Computed properties of In2Al3Ga5N10 (Pm)

This crystal was derived from InAl4N5 (R-3m; itself made from AlN by substitution) by replacing 62.5% of the Al by Ga in an ordered pattern.

How was it computed?
We optimised the atoms and lattice with plane-wave PBEsol in VASP, keeping the symmetry. We then ran the hybrid HSE06@PBE (GPAW) on the result. For comparison we relaxed it with the machine-learned potential MACE-MPA-0+D3(BJ).

Computing times, on virtual CPUs of a shared server
Method | k-points | One run
PBEsol (VASP) | 7×4×2 | not given
mBJ (VASP) | 7×4×2 | not given
HSE06@PBE (GPAW) | 4×2×1 | 81 s on 4 CPUs
MACE-MPA-0+D3(BJ) | n/a | 1 s on 1 CPU
One run is the wall time to compute the 20-atom cell from scratch, at fixed geometry with those k-points, plus any analysis of its bands, orbitals and charges, which differs between methods.

What does the calculation predict?
Property | PBEsol | HSE06@PBE | MACE-MPA-0+D3(BJ)
Band gap (eV) | 0.75 | 1.95 | n/a
Formation energy (eV/atom) | −0.412 | n/a | −0.426
Volume per atom (Å³) | 9.71 | n/a | 9.73
Bulk modulus (GPa) | n/a | n/a | 224

In PBEsol the gap is indirect; the valence edge is mainly N p; the conduction edge is mainly Ga s.

What is known of its stability?
At 0 K, MACE-MPA-0+D3(BJ) finds no imaginary vibration in a supercell of 80 atoms. Its PBEsol energy of mixing from InAl4N5 and InGa4N5 in the R-3m structure is +16 meV/atom.

Where are the atoms?
The crystal is monoclinic (Pm). Its primitive cell in POSCAR format:
In2Al3Ga5N10
1.0
-1.5049 2.6066 0
4.5169 2.6078 -0.0006
1.5069 0.87 -12.3678
N Ga Al In
10 5 3 2
Direct
0.5 0.2003 0.8823
0 0.7129 0.8796
0.5 0.7946 0.1154
0 0.295 0.1157
0.5 0.4024 0.3091
0 0.89 0.3112
0 0.4989 0.5013
0.5 0.0002 0.5007
0.5 0.6019 0.6929
0 0.1032 0.6924
0 0.5967 0.2101
0.5 0.0958 0.2113
0 0.1991 0.4044
0 0.801 0.5968
0 0.4032 0.7894
0.5 0.6976 0.4053
0.5 0.3013 0.5968
0.5 0.9046 0.7881
0 0.9999 0.9996
0.5 0.5013 0.9974